Orthorhombic CuSnSb from first principles

CuSnSb was modelled from NiSnSb (Pmn21) by replacing Ni by Cu.

How was it computed?
Our DFT code relaxed the cell in r2SCAN, with our DFT code's soft PAW datasets, plane waves to 500 eV, Gaussian smearing of 0.1 eV. A copy was also relaxed with PBEsol (our DFT code).

Computing times, on virtual CPUs of a shared AMD EPYC server
Method | k-points | One run
r2SCAN (our DFT code) | 11×7×6 | 2.1 min on 1 CPU
PBEsol (our DFT code) | 11×7×6 | 72 s on 1 CPU
MS-PBEl (VASP) | 11×7×6 | not given
r2SCAN+rVV10 (our DFT code) | 11×7×6 | 1.9 min on 2 CPUs
HSE06 (our DFT code) | 9×6×5 | 91 s on 6 CPUs
HSE12s (our DFT code) | 9×6×5 | 87 s on 6 CPUs
One run is the wall time to compute the 6-atom cell from scratch, at fixed geometry with those k-points, plus any analysis of its bands, orbitals and charges, which differs between methods.

The cell's proportions changed by 24% as it relaxed. The plasma energy is the unscreened one, from the bands' slopes on the Fermi surface, which was sampled on a fine grid of its own, and not on the k-mesh. It is not the plasmon's energy, which is shifted by transitions between bands. Among metals that have been measured, Drude fits to optical data mostly come within 10% of such values for simple and noble metals. They are up to about 40% lower for transition metals and their compounds, and lower still for strongly correlated ones. The mean over directions is a root mean square. The resistivity is only the part that phonons cause in a perfect, ordered crystal, by the Boltzmann equation with harmonic phonons and no thermal expansion. In tests, half of 74 compounds measured 1.1 to 2 times r2SCAN's value, or 1.2 to 2.1 times PBEsol's, in part from their defects. A quarter measured more, carbides often several times as much, and a few about a third less than was computed. The mean over directions is the inverse of the mean conductivity, and is near a polycrystal's value.

Where are the atoms?
data_CuSnSb
_symmetry_space_group_name_H-M 'Pmn21'
_symmetry_Int_Tables_number 31
_cell_length_a 4.019
_cell_length_b 5.151
_cell_length_c 6.588
_cell_angle_alpha 90
_cell_angle_beta 90
_cell_angle_gamma 90
loop_
_atom_site_label
_atom_site_fract_x
_atom_site_fract_y
_atom_site_fract_z
Cu1 0 0.2362 0.9997
Sn1 0 0.4708 0.3534
Sb1 0 0.0351 0.6417

What does the calculation predict?
Method | Formation energy (eV/atom) | Volume per atom (Å³) | Resistivity from phonons at 300 K (mean over directions), in μΩ cm | Drude plasma energy (mean over directions), in eV
r2SCAN | 0.085 | 22.73 | 18.6 | 5.96
PBEsol | 0.021 | 22.17 | 17.2 | 6.04

It has no band gap in r2SCAN. It has none in HSE06 or HSE12s either. The machine-learned potential SevenNet-l3i5 has no result, as it relaxes the crystal to another structure.

What is known of its stability?
At 0 K, r2SCAN finds no imaginary vibration in a supercell of 96 atoms. In r2SCAN it is unstable against its elements.